Hf2ZrCN2 (P-3m1)

The starting structure is that of HfN (Fm-3m), with 1/3 of the Hf replaced by Zr and 1/3 of the N replaced by C in one ordered arrangement.

How was it computed?
Structure relaxed by PBEsol in the program VASP. Relaxed separately: the machine-learned potential PET-OMat-S.

Computing times, on virtual CPUs of a shared server
Method | k-points | One run
PBEsol (VASP) | 14×14×5 | 83 s on 1 CPU
r2SCAN (VASP) | 14×14×5 | 2.8 min on 2 CPUs
PET-OMat-S | n/a | under 1 s on 1 CPU
One run is the wall time to compute the 6-atom cell from scratch, at fixed geometry with those k-points, plus any analysis of its bands, orbitals and charges, which differs between methods.

The density of states is a broadened average over interpolated bands, and can be 20% or more from the value at the Fermi level itself. The formation energy's elemental references include diamond-cubic C. The k-mesh alone can make changes of about 3% in the density of states, so its trend here is hardly resolved.

What does the calculation predict?
Method | Formation energy (eV/atom) | Volume per atom (Å³) | Bulk modulus (GPa) | Density of states at E_F (states/eV per atom)
PBEsol | −1.696 | 11.80 | n/a | 0.27
PET-OMat-S | −1.583 | 12.13 | 240 | n/a

It has no band gap in PBEsol, and the states at the Fermi level are mainly Hf d and Zr d.

What is known of its stability?
At 0 K, PET-OMat-S finds no imaginary vibration in a supercell of 24 atoms.

Where are the atoms?
The crystal is trigonal (P-3m1). Its primitive cell in extended XYZ format, in Å:
6
Lattice="0 1.6098 -2.7882 0 1.6098 2.7882 7.8837 0 0" pbc="T T T"
C 3.942 0 0
N 6.558 1.61 -0.929
N 1.325 1.61 0.929
Zr 0 0 0
Hf 5.244 1.61 0.929
Hf 2.64 1.61 -0.929